Crystal record: YMnGe2O7 (Cmme)

The starting structure is that of GdMnGe2O7 (Cmme), with Gd replaced by Y.

Method
VASP relaxed the atoms and the lattice in PBE+U, with PBE PAW potentials (O, Mn_pv, Ge_d, Y_sv), a 520 eV cutoff, Gaussian smearing of 0.05 eV, U = 3.9 eV on Mn d and 3×3×5 k-points along the computed cell's own vectors. r2SCAN was run once at that geometry, with no U, from the same starting spins. The spins are collinear and spin–orbit coupling is left out, so no moment has an orbital part. An atom's moment is the part within a sphere round it, so the atoms' moments needn't add up to the cell's. In a test, such moments on V to Ni lay typically 0.2 to 0.4 μB from measured ordered moments. In a test, a search of spin orders like the one below ended with antiparallel spins for three in four known antiferromagnets, and with parallel ones for seven in eight ferromagnets.

Computing times, on virtual CPUs of a shared server
Method | k-points | Work | Runs | Total CPU time
PBE+U (VASP) | 3×3×5 | 1 cell of 22 atoms, relaxed | 4 | 56 min
r2SCAN (VASP) | 3×3×5 | 1 cell of 22 atoms, fixed geometry | 1 | 28 min
A total includes any relaxation, mostly from another method's geometry, and further runs for band edges, spin states, other properties or references, whose cells and meshes can differ.

The PBE+U formation energy is against the pure elements, each relaxed by the same method but with no U on Mn. It includes the fitted corrections of Wang et al. (2021) that the Materials Project uses: −0.687 eV for each O and −1.668 eV for each Mn. In a test on known compounds, such values lay typically 0.05 eV per atom from measured enthalpies, and over 0.18 in one case of ten. It doesn't show whether the crystal is stable against other compounds.

Structure
The crystal is orthorhombic (Cmme). Its 22-atom cell in extended XYZ format, in Å:
22
Lattice="3.9636 -6.7166 0 3.9636 6.7166 0 0 0 4.8154" pbc="T T T"
O 3.964 3.358 1.538
O 3.964 -3.358 3.278
O 1.38 -1.922 3.657
O 2.583 1.922 3.657
O 2.583 -1.922 1.159
O 1.38 1.922 1.159
O 3.964 0.584 1.239
O 3.964 6.132 1.239
O 3.964 -6.132 3.576
O 3.964 -0.584 3.576
O 5.344 1.922 3.657
O 6.547 -1.922 3.657
O 6.547 1.922 1.159
O 5.344 -1.922 1.159
Mn 1.982 3.358 0
Mn 1.982 -3.358 0
Ge 3.964 4.921 2.515
Ge 3.964 1.795 2.515
Ge 3.964 -1.795 2.301
Ge 3.964 -4.921 2.301
Y 5.945 0 0
Y 1.982 0 0

Spin moments in μB, in the same order of atoms:
PBE+U: 0.00 0.00 0.01 −0.01 0.01 −0.01 0.00 0.00 0.00 0.00 0.01 −0.01 0.01 −0.01 3.85 −3.85 0.00 0.00 0.00 0.00 0.00 0.00
r2SCAN: 0.00 0.00 −0.01 0.01 −0.01 0.01 0.00 0.00 0.00 0.00 −0.01 0.01 −0.01 0.01 3.73 −3.73 0.00 0.00 0.00 0.00 0.00 0.00

Results
Property | Method and value
Net spin moment of the 22-atom cell | PBE+U gives 0.00 μB, r2SCAN gives 0.00 μB
Formation energy | PBE+U gives −2.562 eV/atom
Volume | PBE+U gives 11.65 Å³ per atom

In PBE+U the state given has antiparallel spins that cancel, and a gap at the computed k-points. Its spins started with sizes of 5 μB on Mn. The crystal was first relaxed from a start with parallel spins, and one other pattern of signs was then tried at that geometry. That lay 5 meV per atom of Mn below the first state, so it was relaxed in its turn and is the one given. The first had parallel spins, with a net moment of 8.00 μB for this cell. So small a difference leaves the true order open. The relaxation kept the symmetry of the atoms and their starting spins. Any distortions of under 0.02 Å were then averaged out.